Relaxed structures: Li4GaBSb2

Hydrostatic pressure was applied to Li4GaBSb2. The atoms and the lattice relaxed at each pressure.

Li4GaBSb2 (R-3m), unstable to distortion according to a learned potential, relaxed in PBE:
{"group": "R-3m", "cell": {"a": 4.615, "c": 44.974}, "sites": [["B", "6c", 0, 0, 0.1281], ["Ga", "6c", 0, 0, 0.3768], ["Li", "6c", 0, 0, 0.0698], ["Li", "6c", 0, 0, 0.1855], ["Li", "6c", 0, 0, 0.3118], ["Li", "6c", 0, 0, 0.4406], ["Sb", "3a", 0, 0, 0], ["Sb", "3b", 0, 0, 0.5], ["Sb", "6c", 0, 0, 0.2471]]}

Li4GaBSb2 (R-3m), at 1.5 GPa, relaxed in PBE:
{"group": "R-3m", "cell": {"a": 4.556, "c": 44.366}, "sites": [["B", "6c", 0, 0, 0.3721], ["Ga", "6c", 0, 0, 0.1231], ["Li", "6c", 0, 0, 0.0595], ["Li", "6c", 0, 0, 0.1883], ["Li", "6c", 0, 0, 0.3145], ["Li", "6c", 0, 0, 0.4306], ["Sb", "3a", 0, 0, 0], ["Sb", "3b", 0, 0, 0.5], ["Sb", "6c", 0, 0, 0.2529]]}

Li4GaBSb2 (R-3m), at 3 GPa, relaxed in PBE:
{"group": "R-3m", "cell": {"a": 4.504, "c": 43.884}, "sites": [["B", "6c", 0, 0, 0.3721], ["Ga", "6c", 0, 0, 0.1231], ["Li", "6c", 0, 0, 0.0595], ["Li", "6c", 0, 0, 0.1884], ["Li", "6c", 0, 0, 0.3145], ["Li", "6c", 0, 0, 0.4309], ["Sb", "3a", 0, 0, 0], ["Sb", "3b", 0, 0, 0.5], ["Sb", "6c", 0, 0, 0.2529]]}

Li4GaBSb2 (R-3m), at 6 GPa, relaxed in PBE:
{"group": "R-3m", "cell": {"a": 4.416, "c": 43.123}, "sites": [["B", "6c", 0, 0, 0.3721], ["Ga", "6c", 0, 0, 0.1231], ["Li", "6c", 0, 0, 0.0596], ["Li", "6c", 0, 0, 0.1885], ["Li", "6c", 0, 0, 0.3144], ["Li", "6c", 0, 0, 0.4314], ["Sb", "3a", 0, 0, 0], ["Sb", "3b", 0, 0, 0.5], ["Sb", "6c", 0, 0, 0.2529]]}
